Relaxed structures: InGaAs2

The amount of Sn in strained InGaAs2 was varied, by putting it in place of one In atom in cells of 28 and 16 atoms. In each cell the atoms and the lattice normal to the strained plane relaxed.

Sn substituting for In in InGaAs2 (R3m), under +0.8% of biaxial strain in the (0001) plane ({111} on the underlying cubic axes), 14.3% Sn, relaxed in PBE (VASP):
{"group": "R3", "cell": {"a": 11.262, "c": 20.783}, "sites": [["As", "3a", 0, 0, 0.38], ["As", "3a", 0, 0, 0.8697], ["As", "9b", 0.0467, 0.8093, 0.5363], ["As", "9b", 0.0476, 0.8084, 0.047], ["As", "9b", 0.1427, 0.4285, 0.8703], ["As", "9b", 0.1448, 0.4286, 0.3804], ["Ga", "3a", 0, 0, 0.5], ["Ga", "9b", 0.0472, 0.8107, 0.168], ["Ga", "9b", 0.1415, 0.4262, 0.5005], ["In", "9b", 0.0496, 0.8126, 0.6652], ["In", "9b", 0.1415, 0.4296, 0.9991], ["Sn", "3a", 0, 0, 0.0001]]}

Sn substituting for In in InGaAs2 (R3m), under +0.8% of biaxial strain in the (0001) plane ({111} on the underlying cubic axes), 25% Sn, relaxed in PBE (VASP):
{"group": "R3m", "cell": {"a": 8.514, "c": 20.899}, "sites": [["As", "3a", 0, 0, 0.3808], ["As", "3a", 0, 0, 0.8685], ["As", "9b", 0.0035, 0.5017, 0.3806], ["As", "9b", 0.1673, 0.3345, 0.2035], ["Ga", "3a", 0, 0, 0.5003], ["Ga", "9b", 0.1689, 0.3378, 0.8345], ["In", "9b", 0.0042, 0.5021, 0.9983], ["Sn", "3a", 0, 0, 0.9995]]}
